Crystal record: AlGaNP (Pm)

AlGaNP was derived from Al2NP (Cm; itself made from BN by substitution) by making a 1 + 1 superlattice of Al and Ga (10-10) planes (on the ordered crystal's own axes).

How was it computed?
Structure relaxed by PBE in our DFT code. Relaxed separately: the machine-learned potential MACE-MPA-0.

Computing times, on virtual CPUs of a shared Intel Xeon (Granite Rapids) server
Method | k-points | One run
PBE (our DFT code) | 8×5×5 | 2.4 min on 1 CPU
r2SCAN (VASP) | 8×5×5 | not given
HSE06 (our DFT code) | 4×3×3 | 4.8 min on 1 CPU
MACE-MPA-0 | n/a | under 1 s on 1 CPU
One run is the wall time to compute the 8-atom cell from scratch, at fixed geometry with those k-points, plus any analysis of its bands, orbitals and charges, which differs between methods.

The formation energy's elemental references include orthorhombic P. A review of the runs doubts the band gap from HSE06 (our DFT code), as the step to a band edge, which was taken from another method's bands, may not hold here.

What does the calculation predict?
Property | PBE | MACE-MPA-0
Formation energy (eV/atom) | −0.415 | −0.505
Volume per atom (Å³) | 15.72 | 15.56
Bulk modulus (GPa) | n/a | 99

It has no band gap in PBE.

What is known of its stability?
At 0 K, MACE-MPA-0 finds no imaginary vibration in a supercell of 64 atoms.

Where are the atoms?
The crystal is monoclinic (Pm). Its primitive cell in extended XYZ format, in Å:
8
Lattice="-0.0002 3.5181 -0.0003 -0.0122 0.0005 6.0928 5.8624 0.0004 2.0194" pbc="T T T"
N 3.775 0.29 2.127
N 3.804 2.05 5.301
Ga 5.768 0.29 2.188
Ga 3.217 0.29 4.226
Al 5.696 2.05 5.225
Al 3.286 2.049 1.178
P 0.866 0.291 4.206
P 0.903 2.049 1.205